Orthorhombic CsRbHg4As2 from first principles

This crystal was modelled from CsRbLi4As2 (Pmm2) by replacing Li by Hg.

VASP relaxed the cell in PBEsol, with PBE PAW potentials (As, Rb_sv, Cs_sv, Hg), a 520 eV cutoff, Gaussian smearing of 0.1 eV. A copy was also relaxed with the machine-learned potential MACE-MPA-0.

Computing times, on virtual CPUs of a shared Intel Xeon server
Method | k-points | One run
PBEsol (VASP) | 9×6×6 | not given
r2SCAN (GPAW) | 9×6×6 | 9.8 min on 8 CPUs
PBEsol0 (VASP) | 5×3×3 | not given
HSE06 (VASP) | 8×6×6 | not given
MACE-MPA-0 | n/a | under 1 s on 1 CPU
One run is the wall time to compute the 8-atom cell from scratch, at fixed geometry with those k-points, plus any analysis of its bands, orbitals and charges, which differs between methods. HSE06 (VASP) takes its exact exchange from every second k-point along each axis.

A machine-learned potential finds that this structure, once disturbed, distorts and gains at least 54 meV per atom.

Property | PBEsol | MACE-MPA-0
Formation energy (eV/atom) | −0.126 | −0.139
Volume per atom (Å³) | 32.00 | 35.39
Bulk modulus (GPa) | 20 | n/a
Shear modulus (GPa) | 5 | n/a
Debye temperature from elasticity (K) | 90 | n/a
Highest TO phonon at Γ (cm⁻¹) | 129 | 143

It has no band gap in PBEsol. It has none in HSE06 either. Local-orbital WC in the program SIESTA has no result, as it relaxes the crystal to another structure.

At 0 K, PBEsol finds no imaginary vibration at the zone centre, though MACE-MPA-0 finds it unstable, with imaginary vibration in a supercell of 64 atoms (down to 29i cm⁻¹).

data_CsRbHg4As2
_symmetry_space_group_name_H-M 'Pmm2'
_symmetry_Int_Tables_number 25
_cell_length_a 4.4
_cell_length_b 7.852
_cell_length_c 7.411
_cell_angle_alpha 90
_cell_angle_beta 90
_cell_angle_gamma 90
loop_
_atom_site_label
_atom_site_fract_x
_atom_site_fract_y
_atom_site_fract_z
Hg1 0 0.2201 0.4233
Hg2 0.5 0.3039 0.7092
As1 0 0.5 0.8272
As2 0.5 0 0.5225
Rb1 0.5 0.5 0.194
Cs1 0 0 0.9706